Crystal record: CsKO2 (C2/c)

The starting structure is a calculated one from the Open Quantum Materials Database.

Method
r2SCAN: meta-GGA DFT (our DFT code), gave the structure
HSE06: hybrid DFT (VASP), at the r2SCAN geometry
PBEsol: plane-wave DFT (our DFT code), relaxed for itself
MACE-MPA-0: machine-learned potential, relaxed for itself

Computing times, on virtual CPUs of a shared AMD EPYC server
Method | k-points | One run
r2SCAN (our DFT code) | 5×5×4 | 46 s on 1 CPU
PBEsol (our DFT code) | 5×5×4 | 24 s on 1 CPU
SCAN+rVV10 (VASP) | 5×5×4 | not given
SCAN (VASP) | 5×5×4 | not given
r2SCANh (VASP) | 3×3×2 | not given
HSE06 (VASP) | 3×3×2 | not given
MACE-MPA-0 | n/a | under 1 s on 1 CPU
One run is the wall time to compute the 8-atom cell from scratch, at fixed geometry with those k-points, plus any analysis of its bands, orbitals and charges, which differs between methods.

Structure
The crystal is monoclinic, C2/c (No. 15), with a = 7.218 Å, b = 7.383 Å, c = 6.942 Å, β = 99.8°. Its sites are O 8f (0.236, 0.166, 0.439); K 4e (0, 0.402, 1/4); Cs 4e (0, 0.112, 3/4). Cs has 6 O at 2.84 to 3.00 Å; K has 4 O at 2.63 to 2.67 Å.

Properties
Property | Method and value
Band gap (eV) | r2SCAN gives 2.53, HSE06 gives 3.57, PBEsol gives 2.12
Formation energy (eV/atom) | r2SCAN gives −1.135, PBEsol gives −1.083, MACE-MPA-0 gives −1.115
Volume per atom (Å³) | r2SCAN gives 22.79, PBEsol gives 22.14, MACE-MPA-0 gives 24.59
Mean static permittivity | r2SCAN gives 8.0, PBEsol gives 8.6
Bulk modulus (GPa) | PBEsol gives 28
Harmonic-mean electron mass (m_e) | r2SCAN gives 1.014, PBEsol gives 0.989
Harmonic-mean hole mass (m_e) | r2SCAN gives 3.51, PBEsol gives 3.42
Mean electronic permittivity | r2SCAN gives 2.78, PBEsol gives 3.06
Shear modulus (GPa) | PBEsol gives 9
Debye temperature from elasticity (K) | PBEsol gives 187

In r2SCAN the gap is nearly direct; the valence edge is mainly O p.

Stability
At 0 K, r2SCAN finds no imaginary vibration at the zone centre, though MACE-MPA-0 finds almost no stiffness against one strain.